Orthorhombic PtCuGe2 from first principles

This crystal was modelled from IrCuGe2 (Pmn21; itself made from PtSi by substitution) by replacing Ir by Pt.

Method
Structure relaxed by PBEsol in the program GPAW. Relaxed separately: the machine-learned potential PET-OMat-S and RPBE (VASP).

Computing times, on virtual CPUs of a shared server
Method | k-points | One run
PBEsol (GPAW) | 11×8×6 | 1.9 min on 8 CPUs
RPBE (VASP) | 11×8×6 | not given
r2SCAN (VASP) | 11×8×6 | not given
PET-OMat-S | n/a | under 1 s on 1 CPU
One run is the wall time to compute the 8-atom cell from scratch, at fixed geometry with those k-points, plus any analysis of its bands, orbitals and charges, which differs between methods.

The density of states is a broadened average over interpolated bands, and can be 20% or more from the value at the Fermi level itself.

Properties
Formation energy (eV/atom): PBEsol gives −0.260, PET-OMat-S gives −0.225, RPBE gives −0.215
Volume per atom (Å³): PBEsol gives 16.00, PET-OMat-S gives 16.76, RPBE gives 17.13
Bulk modulus (GPa): PET-OMat-S gives 125
Density of states at E_F (states/eV per atom): PBEsol gives 0.34, RPBE gives 0.35

It has no band gap in PBEsol.

Stability
At 0 K, PET-OMat-S finds no imaginary vibration in a supercell of 64 atoms.

Structure
The crystal is orthorhombic (Pnnm). Its primitive cell in fractional coordinates:
a, b, c = 3.885, 5.142, 6.406 Å; α, β, γ = 90°, 90°, 90°
Cu 0 0.25 0.75
Cu 0.5 0.75 0.25
Ge 0.5 0.0161 0.9002
Ge 0 0.5161 0.0998
Ge 0.5 0.4839 0.5998
Ge 0 0.9839 0.4002
Pt 0.5 0.25 0.25
Pt 0 0.75 0.75